Magnetic moments of Bi2Cr4O9 (Pbam)

The starting structure is that of Bi2Al4O9 (Pbam), with Al replaced by Cr.

Method
VASP relaxed the atoms and the lattice in PBE+U, with PBE PAW potentials (O, Cr_pv, Bi), a 520 eV cutoff, Gaussian smearing of 0.05 eV, U = 3.7 eV on Cr d and 3×3×4 k-points along the computed cell's own vectors. r2SCAN was run once at that geometry, with no U, from the same starting spins. Its potential for Cr has the 3p shell in the core. The spins are collinear and spin–orbit coupling is left out, so no moment has an orbital part. An atom's moment is the part within a sphere round it, so the atoms' moments needn't add up to the cell's. In a test, such moments on V to Ni lay typically 0.2 to 0.4 μB from measured ordered moments. In a test, a search of spin orders like the one below ended with antiparallel spins for three in four known antiferromagnets, and with parallel ones for seven in eight ferromagnets.

Computing times, on virtual CPUs of a shared Intel Xeon server
Method | k-points | Work | Runs | Total CPU time
PBE+U (VASP) | 3×3×4 | 1 cell of 30 atoms, relaxed | 6 | 10 h
r2SCAN (VASP) | 3×3×4 | 1 cell of 30 atoms, fixed geometry | 1 | 78 min
A total includes any relaxation, mostly from another method's geometry, and further runs for band edges, spin states, other properties or references, whose cells and meshes can differ.

A machine-learned potential finds that the relaxed structure, once disturbed, distorts and gains about 19 meV per atom or more. The PBE+U formation energy is against the pure elements, each relaxed by the same method but with no U on Cr. It includes the fitted corrections of Wang et al. (2021) that the Materials Project uses: −0.687 eV for each O and −1.999 eV for each Cr. In a test on known compounds, such values lay typically 0.05 eV per atom from measured enthalpies, and over 0.18 in one case of ten. It doesn't show whether the crystal is stable against other compounds.

Structure
The crystal is orthorhombic, Pbam (No. 55), with a = 7.867 Å, b = 8.456 Å, c = 6.234 Å. These and the sites are of the conventional cell, and the computed one has 30 atoms.

Element | Site | Position | Spin moment in PBE+U (μB) | Spin moment in r2SCAN (μB)
O | 4g | 0.1472, 0.4267, 0 | −0.03 | −0.01
O | 4h | 0.1237, 0.3942, 1/2 | −0.07 | −0.04
O | 8i | 0.3603, 0.2002, 0.2385 | −0.04 | −0.01
O | 2b | 0, 0, 1/2 | −0.23 | −0.17
Cr | 4h | 0.3563, 0.3291, 1/2 | 3.05 | 2.93
Cr | 4f | 0, 1/2, 0.2541 | 2.98 | 2.93
Bi | 4g | 0.1660, 0.1689, 0 | 0.05 | 0.07

Results
Net spin moment of the 30-atom cell: PBE+U gives 24.00 μB, r2SCAN gives 24.00 μB
Formation energy: PBE+U gives −1.967 eV/atom
Volume: PBE+U gives 13.82 Å³ per atom

In PBE+U the state given has parallel spins, and a gap at the computed k-points. Its spins started with sizes of 4 μB on Cr. The crystal was first relaxed from a start with parallel spins, and two other patterns of signs were then tried at that geometry. The first state is the one given. The nearest other had antiparallel spins that don't cancel, with a net moment of 18.00 μB for this cell, and lay 9 meV per atom of Cr above it. So small a difference leaves the true order open. The relaxation kept the symmetry of the atoms and their starting spins. Any distortions of under 0.02 Å were then averaged out.